Relaxed structures: RuNiSnSi

Biaxial strain was applied to RuNiSnSi in the (100) plane. Positive strain is tensile. Indices refer to the conventional cell of the ordered crystal (Pmn21). The atoms and the rest of the lattice relaxed, so that the only stress is the imposed one.

RuNiSnSi (Pmn21), +0.8% biaxial strain in the (100) plane, relaxed in PBE:
{"group": "Pmn2_1", "cell": {"a": 3.644, "b": 6.326, "c": 5.569}, "sites": [["Ni", "2a", 0, 0.8292, 0.0026], ["Ru", "2a", 0, 0.8024, 0.506], ["Si", "2a", 0, 0.1139, 0.2574], ["Sn", "2a", 0, 0.4228, 0.734]]}

RuNiSnSi (Pmn21), +1.6% biaxial strain in the (100) plane, relaxed in PBE:
{"group": "Pmn2_1", "cell": {"a": 3.607, "b": 6.376, "c": 5.613}, "sites": [["Ni", "2a", 0, 0.8292, 0.003], ["Ru", "2a", 0, 0.8012, 0.5061], ["Si", "2a", 0, 0.1101, 0.2579], ["Sn", "2a", 0, 0.4244, 0.7329]]}

RuNiSnSi (Pmn21), +2.4% biaxial strain in the (100) plane, relaxed in PBE:
{"group": "Pmn2_1", "cell": {"a": 3.571, "b": 6.426, "c": 5.657}, "sites": [["Ni", "2a", 0, 0.8295, 0.0036], ["Ru", "2a", 0, 0.8, 0.5064], ["Si", "2a", 0, 0.1067, 0.2585], ["Sn", "2a", 0, 0.4254, 0.7314]]}

RuNiSnSi (Pmn21), +2.4% biaxial strain in the (100) plane, other dimensions held, relaxed in PBE:
{"group": "Pmn2_1", "cell": {"a": 3.682, "b": 6.426, "c": 5.657}, "sites": [["Ni", "2a", 0, 0.8317, 0.0012], ["Ru", "2a", 0, 0.8022, 0.5084], ["Si", "2a", 0, 0.1099, 0.257], ["Sn", "2a", 0, 0.4212, 0.7334]]}
